Relaxed structures: In5Al3P7As

Biaxial strain was applied to In5Al3P7As in the (001) plane. Positive strain is tensile. Indices refer to the conventional cell of the ordered crystal (Cm). The atoms and the rest of the lattice relaxed, so that the only stress is the imposed one.

In5Al3P7As (Cm), -3% biaxial strain in the (001) plane, relaxed in PBEsol (VASP):
{"group": "Cm", "cell": {"a": 7.876, "b": 7.888, "c": 12.492, "beta": 108.36}, "sites": [["Al", "2a", 0.3809, 0, 0.7578], ["Al", "4b", 0.2462, 0.244, 0.9925], ["As", "2a", 0.3091, 0.5, 0.1078], ["In", "2a", 0.1152, 0.5, 0.2399], ["In", "2a", 0.1291, 0, 0.2487], ["In", "2a", 0.3759, 0.5, 0.7577], ["In", "4b", 0.0032, 0.2475, 0.5057], ["P", "2a", 0.0542, 0.5, 0.635], ["P", "2a", 0.0818, 0, 0.6388], ["P", "2a", 0.2991, 0, 0.1081], ["P", "4b", 0.1877, 0.2547, 0.3748], ["P", "4b", 0.4403, 0.2376, 0.8801]]}

In5Al3P7As (Cm), -1.5% biaxial strain in the (001) plane, relaxed in PBEsol (VASP):
{"group": "Cm", "cell": {"a": 7.998, "b": 8.01, "c": 12.339, "beta": 108.89}, "sites": [["Al", "2a", 0.3809, 0, 0.758], ["Al", "4b", 0.2462, 0.2441, 0.9923], ["As", "2a", 0.3085, 0.5, 0.1074], ["In", "2a", 0.1154, 0.5, 0.24], ["In", "2a", 0.1288, 0, 0.2484], ["In", "2a", 0.3762, 0.5, 0.7579], ["In", "4b", 0.0031, 0.2476, 0.5058], ["P", "2a", 0.0547, 0.5, 0.6352], ["P", "2a", 0.0817, 0, 0.639], ["P", "2a", 0.2994, 0, 0.1078], ["P", "4b", 0.1875, 0.2543, 0.3748], ["P", "4b", 0.4404, 0.2378, 0.8802]]}

In5Al3P7As (Cm), +1.5% biaxial strain in the (001) plane, relaxed in PBEsol (VASP):
{"group": "Cm", "cell": {"a": 8.241, "b": 8.254, "c": 12.022, "beta": 110.03}, "sites": [["Al", "2a", 0.381, 0, 0.7584], ["Al", "4b", 0.246, 0.2442, 0.9919], ["As", "2a", 0.3073, 0.5, 0.1064], ["In", "2a", 0.1156, 0.5, 0.24], ["In", "2a", 0.1283, 0, 0.2475], ["In", "2a", 0.3765, 0.5, 0.7584], ["In", "4b", 0.0033, 0.2478, 0.5062], ["P", "2a", 0.0553, 0.5, 0.6357], ["P", "2a", 0.0816, 0, 0.6396], ["P", "2a", 0.2997, 0, 0.107], ["P", "4b", 0.1876, 0.2536, 0.3748], ["P", "4b", 0.4405, 0.2382, 0.8806]]}

In5Al3P7As (Cm), +3% biaxial strain in the (001) plane, relaxed in PBEsol (VASP):
{"group": "Cm", "cell": {"a": 8.363, "b": 8.376, "c": 11.856, "beta": 110.63}, "sites": [["Al", "2a", 0.1188, 0.5, 0.2413], ["Al", "4b", 0.2541, 0.2559, 0.0083], ["As", "2a", 0.1933, 0, 0.8942], ["In", "2a", 0.1232, 0, 0.2412], ["In", "2a", 0.3721, 0.5, 0.7529], ["In", "2a", 0.3844, 0, 0.7601], ["In", "4b", 0.4967, 0.2522, 0.4936], ["P", "2a", 0.2004, 0.5, 0.8935], ["P", "2a", 0.4183, 0.5, 0.36], ["P", "2a", 0.4443, 0, 0.364], ["P", "4b", 0.0593, 0.2617, 0.1192], ["P", "4b", 0.3125, 0.2466, 0.6252]]}

In5Al3P7As (Cm), +3% biaxial strain in the (001) plane, other dimensions held, relaxed in PBEsol (VASP):
{"group": "Cm", "cell": {"a": 8.363, "b": 8.376, "c": 12.224, "beta": 109.98}, "sites": [["Al", "2a", 0.1193, 0.5, 0.2418], ["Al", "4b", 0.2539, 0.2558, 0.008], ["As", "2a", 0.1931, 0, 0.893], ["In", "2a", 0.1232, 0, 0.2418], ["In", "2a", 0.3722, 0.5, 0.753], ["In", "2a", 0.3838, 0, 0.759], ["In", "4b", 0.4969, 0.2519, 0.4939], ["P", "2a", 0.1996, 0.5, 0.8926], ["P", "2a", 0.4187, 0.5, 0.361], ["P", "2a", 0.4444, 0, 0.3642], ["P", "4b", 0.0596, 0.2617, 0.1197], ["P", "4b", 0.3125, 0.247, 0.6251]]}
